Relaxed structures: PtTe

In a sheet of PtTe, every Te atom was replaced by S or Se. Each began in the structure of PtTe, and the atoms and the in-plane lattice relaxed within its symmetry.

A sheet of PtTe, relaxed in r2SCAN (VASP):
4
Lattice="3.952 0 0 -1.976 3.4225 0 0 0 16.9631" pbc="T T F"
Te 0 0 6.478
Pt 1.976 1.141 7.729
Pt 0 2.282 9.234
Te 0 0 10.485

A sheet of PtTe, relaxed in PBEsol (VASP):
4
Lattice="3.9364 0 0 -1.9682 3.409 0 0 0 16.9631" pbc="T T F"
Te 0 0 6.505
Pt 1.968 1.136 7.748
Pt 0 2.273 9.215
Te 0 0 10.458

A sheet of PtTe, relaxed in r2SCAN+rVV10 (VASP):
4
Lattice="3.9346 0 0 -1.9673 3.4075 0 0 0 16.9631" pbc="T T F"
Te 0 0 6.468
Pt 1.967 1.136 7.73
Pt 0 2.272 9.233
Te 0 0 10.495

A sheet of PtTe, relaxed in rev-vdW-DF2 (CP2K):
4
Lattice="3.9833 0 0 -1.9917 3.4496 0 0 0 16.9631" pbc="T T F"
Te 0 0 6.437
Pt 1.992 1.15 7.759
Pt 0 2.3 9.204
Te 0 0 10.527

A sheet of PtS, relaxed in r2SCAN (VASP):
4
Lattice="3.6118 0 0 -1.8059 3.1279 0 0 0 16.6622" pbc="T T F"
S 0 0 6.46
Pt 1.806 1.043 7.471
Pt 0 2.085 9.191
S 0 0 10.202

A sheet of PtS, relaxed in PBEsol (VASP):
4
Lattice="3.5953 0 0 -1.7976 3.1136 0 0 0 16.6622" pbc="T T F"
S 0 0 6.481
Pt 1.798 1.038 7.482
Pt 0 2.076 9.18
S 0 0 10.182

A sheet of PtS, relaxed in r2SCAN+rVV10 (VASP):
4
Lattice="3.5998 0 0 -1.7999 3.1175 0 0 0 16.6622" pbc="T T F"
S 0 0 6.453
Pt 1.8 1.039 7.471
Pt 0 2.078 9.192
S 0 0 10.21

A sheet of PtS, relaxed in rev-vdW-DF2 (CP2K):
4
Lattice="3.6211 0 0 -1.8106 3.136 0 0 0 16.6622" pbc="T T F"
S 0 0 6.435
Pt 1.811 1.045 7.472
Pt 0 2.091 9.191
S 0 0 10.227

A sheet of PtSe, relaxed in r2SCAN (VASP):
4
Lattice="3.7549 0 0 -1.8774 3.2518 0 0 0 16.8044" pbc="T T F"
Se 0 0 6.472
Pt 1.877 1.084 7.593
Pt 0 2.168 9.211
Se 0 0 10.332

A sheet of PtSe, relaxed in PBEsol (VASP):
4
Lattice="3.7434 0 0 -1.8717 3.2419 0 0 0 16.8044" pbc="T T F"
Se 0 0 6.498
Pt 1.872 1.081 7.607
Pt 0 2.161 9.197
Se 0 0 10.307

A sheet of PtSe, relaxed in r2SCAN+rVV10 (VASP):
4
Lattice="3.7411 0 0 -1.8705 3.2399 0 0 0 16.8044" pbc="T T F"
Se 0 0 6.464
Pt 1.871 1.08 7.593
Pt 0 2.16 9.212
Se 0 0 10.341

A sheet of PtSe, relaxed in rev-vdW-DF2 (CP2K):
4
Lattice="3.7795 0 0 -1.8897 3.2731 0 0 0 16.8044" pbc="T T F"
Se 0 0 6.447
Pt 1.89 1.091 7.601
Pt 0 2.182 9.203
Se 0 0 10.357

A sheet of PtSe, held on the lattice of PtTe, relaxed in r2SCAN (VASP):
4
Lattice="3.952 0 0 -1.976 3.4225 0 0 0 16.9631" pbc="T T F"
Se 0 0 6.703
Pt 1.976 1.141 7.724
Pt 0 2.282 9.24
Se 0 0 10.26

A sheet of PtSe, held on the lattice of PtTe, relaxed in PBEsol (VASP):
4
Lattice="3.9366 0 0 -1.9683 3.4092 0 0 0 16.9631" pbc="T T F"
Se 0 0 6.736
Pt 1.968 1.136 7.738
Pt 0 2.273 9.225
Se 0 0 10.227

A sheet of PtSe, held on the lattice of PtTe, relaxed in r2SCAN+rVV10 (VASP):
4
Lattice="3.9346 0 0 -1.9673 3.4075 0 0 0 16.9631" pbc="T T F"
Se 0 0 6.694
Pt 1.967 1.136 7.722
Pt 0 2.272 9.241
Se 0 0 10.269

A sheet of PtSe, held on the lattice of PtTe, relaxed in rev-vdW-DF2 (CP2K):
4
Lattice="3.9835 0 0 -1.9917 3.4498 0 0 0 16.9631" pbc="T T F"
Se 0 0 6.682
Pt 1.992 1.15 7.73
Pt 0 2.3 9.233
Se 0 0 10.281
